Computed properties of IrRu4Ag3 (P3m1)

This crystal was built from IrCo4Ag3 (P3m1; itself made from Co by substitution) by replacing Co by Ru.

How was it computed?
VASP relaxed the cell in PBEsol, with PBE PAW potentials (Ru_pv, Ag, Ir), a 450 eV cutoff, Gaussian smearing of 0.1 eV. A copy was also relaxed with the machine-learned potential PET-OMat-S.

Computing times, on virtual CPUs of a shared AMD EPYC server
Method | k-points | One run
PBEsol (VASP) | 16×16×2 | not given
r2SCAN (VASP) | 16×16×2 | not given
PET-OMat-S | n/a | under 1 s on 1 CPU
PBEsol+DMFT (w2dynamics) | 16×16×2 | 12 min on 16 CPUs
One run is the wall time to compute the 8-atom cell from scratch, at fixed geometry with those k-points, plus any analysis of its bands, orbitals and charges, which differs between methods. DMFT's k-points and times are for primitive cells, which can have fewer atoms, and one run covers its bands and all the iterations of its loop.

The density of states is a broadened average over interpolated bands, and can be 20% or more from the value at the Fermi level itself.

Where are the atoms?
The crystal is trigonal (P3m1). Its primitive cell in fractional coordinates:
a, b, c = 2.729, 2.729, 18.022 Å; α, β, γ = 90°, 90°, 120°
Ru 0.3333 0.6667 0.0811
Ru 0.6667 0.3333 0.194
Ru 0.3333 0.6667 0.3114
Ru 0.6667 0.3333 0.428
Ag 0.6667 0.3333 0.6785
Ag 0.3333 0.6667 0.8133
Ag 0.6667 0.3333 0.9488
Ir 0.3333 0.6667 0.545

What does the calculation predict?
Method | Formation energy (eV/atom) | Volume per atom (Å³) | Bulk modulus (GPa) | Density of states at E_F (states/eV per atom)
PBEsol | 0.104 | 14.53 | n/a | 0.71
PET-OMat-S | 0.101 | 15.20 | 178 | n/a

It has no band gap in PBEsol, and the states at the Fermi level are mainly Ru d. Dynamical mean-field theory (PBEsol+DMFT in w2dynamics; U = 4.7 eV and J = 0.62 eV on Ru d) describes the paramagnet at 600 K. Such results depend on U and J. The paramagnet is a Fermi liquid. It has a mass enhancement of 1.1 and no large unscreened d moment.

What is known of its stability?
At 0 K, PET-OMat-S finds no imaginary vibration in a supercell of 32 atoms. In PBEsol it is unstable against its elements.